Trigonal LiIrSn2O6 from first principles

This crystal was derived from LiIrPb2O6 (R3) by replacing Pb by Sn.

Structure relaxed by r2SCAN in our DFT code. Relaxed separately: the hybrid HSE06 (our DFT code), PBEsol (our DFT code) and the machine-learned potential MACE-MPA-0.

Computing times, on virtual CPUs of a shared AMD EPYC server
Method | k-points | One run
r2SCAN (our DFT code) | 7×7×7 | 72 s on 1 CPU
PBEsol (our DFT code) | 7×7×7 | 34 s on 1 CPU
MS2 (VASP) | 7×7×7 | not given
HSE06 (our DFT code) | 7×7×7 | 65 s on 6 CPUs
HISS (our DFT code) | 7×7×7 | 84 s on 4 CPUs
MACE-MPA-0 | n/a | under 1 s on 1 CPU
One run is the wall time to compute the 10-atom cell from scratch, at fixed geometry with those k-points, plus any analysis of its bands, orbitals and charges, which differs between methods.

Spin-orbit coupling is left out of the properties listed below, though the crystal holds Ir. The density of states is a broadened average over interpolated bands, and can be 20% or more from the value at the Fermi level itself.

{"space_group": "R3 (No. 146, hexagonal axes)", "abc_angstrom": [5.271, 5.271, 14.077], "angles": [90, 90, 120], "sites": [["Li", "3a", 0, 0, 0.0026], ["O", "9b", 0.3237, 0.3644, 0.2861], ["O", "9b", 0.0004, 0.3078, 0.1221], ["Ir", "3a", 0, 0, 0.5256], ["Sn", "3a", 0, 0, 0.2179], ["Sn", "3a", 0, 0, 0.7259]]}

At 0 K, PBEsol finds no imaginary vibration at the zone centre.

Property | r2SCAN | HSE06 | PBEsol | MACE-MPA-0
Band gap (eV) | 0.62 | 1.70 | 0.00 | n/a
Formation energy (eV/atom) | −1.563 | −1.439 | −1.451 | −1.528
Volume per atom (Å³) | 11.29 | 11.22 | 11.33 | 11.79
Bulk modulus (GPa) | 150 | 154 | 127 | 105
Density of states at E_F (states/eV per atom) | n/a | n/a | 0.35 | n/a
Shear modulus (GPa) | 73 | 78 | 62 | 56
Debye temperature from elasticity (K) | 453 | 466 | 418 | 397
Highest phonon at Γ (cm⁻¹) | n/a | 692 | 604 | 578

In r2SCAN the valence edge is mainly Ir d and O p; the conduction edge is mainly Sn s, O s and O p. The hybrid HISS in our DFT code disagrees on the band gap, giving 2.92 eV.